Relaxed structures: FePd3

Films of FePd3 with (100) faces were cut to different thicknesses. Each has the bulk's composition, and bare surfaces. The in-plane lattice was held at the bulk's, and all atoms relaxed.

FePd3 (I4/mmm), spin-polarized, relaxed in r2SCAN:
{"group": "I4/mmm", "cell": {"a": 3.882, "c": 7.648}, "sites": [["Fe", "2a", 0, 0, 0], ["Pd", "2b", 0, 0, 0.5], ["Pd", "4d", 0, 0.5, 0.25]]}

The (100) surface of FePd3 (I4/mmm), 3.8 Å film, spin-polarized, relaxed in r2SCAN:
8
Lattice="3.8804 0 0 0 7.6439 0 0 0 14.9168" pbc="T T F"
Pd 1.94 0 6.231
Pd 0 2.202 6.495
Pd 0 5.442 6.495
Fe 1.94 3.822 7.061
Fe 0 0 7.856
Pd 1.94 1.62 8.422
Pd 1.94 6.024 8.422
Pd 0 3.822 8.686

The (100) surface of FePd3 (I4/mmm), 3.8 Å film, spin-polarized, relaxed in PBEsol:
8
Lattice="3.8336 0 0 0 7.6177 0 0 0 14.9168" pbc="T T F"
Pd 1.917 0 6.274
Pd 0 2.161 6.504
Pd 0 5.457 6.504
Fe 1.917 3.809 7.025
Fe 0 0 7.892
Pd 1.917 1.648 8.413
Pd 1.917 5.969 8.413
Pd 0 3.809 8.643

The (100) surface of FePd3 (I4/mmm), 5.8 Å film, spin-polarized, relaxed in r2SCAN:
12
Lattice="3.8804 0 0 0 7.6439 0 0 0 16.8336" pbc="T T F"
Pd 0 2.041 6.423
Pd 0 5.603 6.423
Pd 1.94 0 6.511
Fe 1.94 3.822 6.649
Fe 0 0 8.417
Pd 1.94 1.9 8.417
Pd 0 3.822 8.417
Pd 1.94 5.744 8.417
Fe 1.94 3.822 10.185
Pd 1.94 0 10.323
Pd 0 2.041 10.41
Pd 0 5.603 10.41

The (100) surface of FePd3 (I4/mmm), 5.8 Å film, spin-polarized, relaxed in PBEsol:
12
Lattice="3.8336 0 0 0 7.6177 0 0 0 16.8336" pbc="T T F"
Pd 1.917 0 6.541
Pd 0 1.998 6.462
Pd 0 5.62 6.462
Fe 1.917 3.809 6.666
Fe 0 0 8.417
Pd 1.917 1.903 8.417
Pd 0 3.809 8.417
Pd 1.917 5.715 8.417
Fe 1.917 3.809 10.168
Pd 1.917 0 10.293
Pd 0 1.998 10.371
Pd 0 5.62 10.371

The (100) surface of FePd3 (I4/mmm), 7.7 Å film, spin-polarized, relaxed in r2SCAN:
16
Lattice="3.8804 0 0 0 7.6439 0 0 0 18.7505" pbc="T T F"
Pd 0 2.053 6.421
Pd 0 5.591 6.421
Pd 1.94 0 6.463
Fe 1.94 3.822 6.678
Fe 0 0 8.273
Pd 1.94 1.904 8.397
Pd 0 3.822 8.441
Pd 1.94 5.74 8.397
Pd 1.94 0 10.31
Pd 0 1.918 10.354
Pd 0 5.726 10.354
Fe 1.94 3.822 10.477
Fe 0 0 12.072
Pd 1.94 1.769 12.329
Pd 0 3.822 12.287
Pd 1.94 5.875 12.329

The (100) surface of FePd3 (I4/mmm), 7.7 Å film, spin-polarized, relaxed in PBEsol:
16
Lattice="3.8336 0 0 0 7.6177 0 0 0 18.7505" pbc="T T F"
Pd 1.917 0 6.505
Pd 0 2.015 6.469
Pd 0 5.603 6.469
Fe 1.917 3.809 6.699
Fe 0 0 8.298
Pd 1.917 1.901 8.411
Pd 0 3.809 8.442
Pd 1.917 5.717 8.411
Pd 1.917 0 10.309
Pd 0 1.908 10.339
Pd 0 5.71 10.339
Fe 1.917 3.809 10.452
Fe 0 0 12.052
Pd 0 3.809 12.246
Pd 1.917 1.794 12.282
Pd 1.917 5.824 12.282
